Relaxed structures: Pt5Zn6

One point defect at a time was put into Pt5Zn6: Pt-on-Zn antisite (12-fold site); Zn vacancy (13-fold site); O interstitial. The perfect cell has 33 atoms. Its lattice was held, and the atoms relaxed.

Pt5Zn6 (Immm), relaxed in r2SCAN:
{"group": "Immm", "cell": {"a": 4.346, "b": 5.774, "c": 13.055}, "sites": [["Pt", "2a", 0, 0, 0], ["Pt", "4i", 0, 0, 0.3302], ["Pt", "4j", 0, 0.5, 0.3394], ["Zn", "4h", 0, 0.2299, 0.5], ["Zn", "8l", 0, 0.2603, 0.1622]]}

Pt5Zn6 (Immm), relaxed in PBEsol:
{"group": "Immm", "cell": {"a": 4.325, "b": 5.756, "c": 12.959}, "sites": [["Pt", "2a", 0, 0, 0], ["Pt", "4i", 0, 0, 0.3281], ["Pt", "4j", 0, 0.5, 0.3391], ["Zn", "4h", 0, 0.2281, 0.5], ["Zn", "8l", 0, 0.2621, 0.1608]]}

A neutral Pt-on-Zn antisite (12-fold site) in Pt5Zn6 (Immm), 33-atom cell, relaxed in r2SCAN:
33
Lattice="-4.3459 -5.7742 0 2.1729 2.8871 6.5273 -8.6917 5.7742 0" pbc="T T T"
Pt -4.342 -5.76 0
Zn -6.503 -4.166 0
Pt -6.401 -1.659 0
Zn -2.141 -1.567 0
Pt -8.662 0.003 0
Pt -4.251 0.073 0
Zn -10.811 1.543 0
Zn -6.493 1.533 0
Zn -6.512 4.222 0
Zn -4.402 -1.553 1.993
Zn -4.36 -4.284 2.121
Zn -8.67 -1.502 2.078
Pt -10.872 -0.003 2.102
Pt -6.544 0.039 2.141
Pt -2.178 -0.014 2.103
Zn -8.709 1.518 2.101
Zn -4.36 1.541 2.08
Zn -8.708 4.275 2.116
Pt -2.198 -2.889 2.219
Pt -6.538 2.908 2.217
Pt -2.187 2.851 2.388
Pt -4.36 -0.036 4.139
Pt -8.71 0.021 4.31
Pt -0.025 -0.002 4.309
Zn -2.187 -1.396 4.407
Zn -6.532 -1.346 4.447
Zn -6.497 1.385 4.449
Pt -8.699 2.884 4.426
Pt -4.371 2.926 4.386
Pt -0.005 2.873 4.424
Zn -6.536 4.405 4.426
Zn -6.535 7.162 4.411
Zn -2.229 1.334 4.534

A neutral Pt-on-Zn antisite (12-fold site) in Pt5Zn6 (Immm), 33-atom cell, relaxed in PBEsol:
33
Lattice="-4.3248 -5.7562 0 2.1624 2.8781 6.4795 -8.6497 5.7562 0" pbc="T T T"
Pt -4.326 -5.75 0
Zn -6.48 -4.157 0
Pt -6.411 -1.655 0
Zn -2.143 -1.572 0
Pt -8.636 0.011 0
Pt -4.257 0.059 0
Zn -6.473 1.546 0
Zn -10.776 1.552 0
Zn -6.484 4.196 0
Zn -4.375 -1.56 1.969
Zn -8.619 -1.508 2.043
Zn -4.33 1.548 2.049
Zn -4.336 -4.261 2.085
Pt -10.815 -0.002 2.089
Pt -6.503 0.042 2.122
Pt -2.167 -0.015 2.088
Zn -8.661 1.527 2.071
Zn -8.662 4.249 2.085
Pt -2.183 -2.88 2.231
Pt -6.496 2.9 2.233
Pt -2.168 2.845 2.386
Pt -4.33 -0.033 4.093
Pt -8.659 0.021 4.246
Pt -0.021 -0.002 4.248
Zn -2.174 -1.383 4.394
Zn -6.493 -1.33 4.431
Zn -6.457 1.37 4.437
Pt -8.653 2.876 4.39
Pt -4.341 2.92 4.358
Pt -0.004 2.864 4.392
Zn -6.498 4.405 4.409
Zn -6.5 7.128 4.395
Zn -2.212 1.318 4.511

A neutral Zn vacancy (13-fold site) in Pt5Zn6 (Immm), 33-atom cell, relaxed in r2SCAN:
32
Lattice="-4.3459 -5.7742 0 2.1729 2.8871 6.5273 -8.6917 5.7742 0" pbc="T T T"
Zn -6.473 -4.229 0.002
Zn -2.155 -1.558 0
Pt -8.702 0.005 0.009
Pt 0.006 0.009 0.045
Zn -6.515 1.562 0.014
Zn -6.535 4.222 0.026
Zn -4.326 -1.586 2.095
Pt -10.892 0.024 2.1
Pt -6.5 -0.015 2.083
Pt -2.171 0.006 2.084
Zn -8.69 1.493 2.132
Zn -4.342 1.501 2.114
Zn -8.712 4.301 2.149
Zn -4.344 4.274 2.133
Pt -10.86 2.861 2.214
Pt -6.525 2.888 2.234
Pt -2.164 2.87 2.194
Pt -8.695 0.002 4.327
Pt -4.339 -0.008 4.292
Pt -0.003 0.043 4.276
Zn -6.518 -1.401 4.39
Zn -2.159 -1.396 4.4
Zn -6.513 1.374 4.414
Zn -2.159 1.402 4.356
Pt -0.002 2.895 4.419
Zn -6.535 4.41 4.41
Zn -6.537 7.194 4.415
Pt -8.677 2.883 4.461
Pt -4.358 2.89 4.453
Zn -4.348 1.309 6.52
Pt -2.171 2.871 6.523
Zn -8.745 4.475 6.526

A neutral Zn vacancy (13-fold site) in Pt5Zn6 (Immm), 33-atom cell, relaxed in PBEsol:
32
Lattice="-4.3248 -5.7562 0 2.1624 2.8781 6.4795 -8.6497 5.7562 0" pbc="T T T"
Pt -8.66 0.004 0.009
Zn -6.485 1.567 0.013
Zn -6.505 4.202 0.028
Pt 0.007 0.024 0.06
Zn -4.304 -1.582 2.059
Pt -10.844 0.025 2.09
Pt -6.469 -0.014 2.07
Pt -2.154 0.006 2.072
Zn -8.651 1.498 2.101
Zn -4.317 1.508 2.08
Zn -4.319 4.249 2.103
Zn -8.673 4.263 2.117
Pt -10.82 2.846 2.224
Pt -6.492 2.878 2.244
Pt -2.141 2.855 2.2
Pt -4.318 -0.009 4.231
Pt -0.002 0.049 4.208
Pt -8.656 0.003 4.27
Zn -2.153 1.386 4.346
Zn -6.488 -1.388 4.369
Zn -2.147 -1.384 4.385
Zn -6.482 1.358 4.398
Pt -8.635 2.875 4.426
Pt -4.338 2.88 4.415
Pt -0.003 2.884 4.372
Zn -6.505 4.407 4.395
Zn -6.502 7.166 4.414
Zn -4.287 -1.331 6.475
Zn -4.328 1.294 6.472
Zn 0.02 1.32 6.476
Pt -2.161 2.864 6.472
Zn -8.695 4.473 6.474

A neutral O interstitial in Pt5Zn6 (Immm), 33-atom cell, relaxed in r2SCAN:
34
Lattice="-4.3459 -5.7742 0 2.1729 2.8871 6.5273 -8.6917 5.7742 0" pbc="T T T"
Zn -6.457 -4.284 0
Zn -2.107 -1.682 0
Zn -6.426 -1.63 0
Pt -4.25 -0.129 0
Pt -8.499 0.144 0
Zn -10.806 1.459 0
Zn -6.279 1.539 0
O -4.848 3.125 0
Zn -6.578 4.112 0
Pt -8.651 5.662 0
Zn -4.385 4.068 1.851
Zn -4.347 -4.362 2.11
Zn -4.356 -1.583 2.134
Pt -6.524 -0.097 2.124
Pt -2.155 -0.097 2.079
Zn -4.346 1.388 2.126
Zn -8.719 1.457 2.109
Zn -8.681 4.164 2.117
Pt -6.54 5.674 2.069
Pt -10.894 2.805 2.228
Pt -2.16 2.792 2.226
Pt -6.57 2.728 2.438
Pt -4.398 5.615 4.089
Pt -4.333 -0.095 4.301
Pt -8.721 5.693 4.3
Zn -2.174 -1.475 4.417
Zn -2.183 1.304 4.394
Pt -4.351 2.791 4.403
Pt 0.018 2.79 4.449
Zn -6.546 4.344 4.419
Zn -2.173 4.275 4.401
Zn -6.509 7.051 4.41
Pt -8.713 2.786 4.459
Zn -6.558 1.181 4.676

A neutral O interstitial in Pt5Zn6 (Immm), 33-atom cell, relaxed in PBEsol:
34
Lattice="-4.3248 -5.7562 0 2.1624 2.8781 6.4795 -8.6497 5.7562 0" pbc="T T T"
Zn -6.429 -4.257 0
Zn -2.103 -1.681 0
Zn -6.415 -1.638 0
Pt -4.239 -0.129 0
Pt -8.509 0.095 0
Zn -10.773 1.475 0
Zn -6.3 1.519 0
O -4.786 3.06 0
Zn -6.523 4.084 0
Pt -8.609 5.646 0
Zn -4.355 4.06 1.87
Zn -4.322 -4.334 2.076
Zn -4.33 -1.589 2.1
Pt -6.492 -0.094 2.107
Pt -2.145 -0.092 2.066
Zn -4.324 1.407 2.076
Zn -8.671 1.46 2.075
Zn -8.639 4.144 2.086
Pt -6.502 5.657 2.055
Pt -10.832 2.798 2.241
Pt -2.146 2.789 2.244
Pt -6.532 2.731 2.418
Pt -4.37 5.61 4.062
Pt -4.308 -0.089 4.235
Pt -8.67 5.677 4.238
Zn -2.16 -1.456 4.403
Zn -2.168 1.289 4.38
Pt -8.665 2.779 4.425
Pt -4.329 2.784 4.373
Pt 0.018 2.786 4.414
Zn -6.508 4.338 4.404
Zn -2.161 4.286 4.403
Zn -6.477 7.022 4.394
Zn -6.517 1.182 4.609
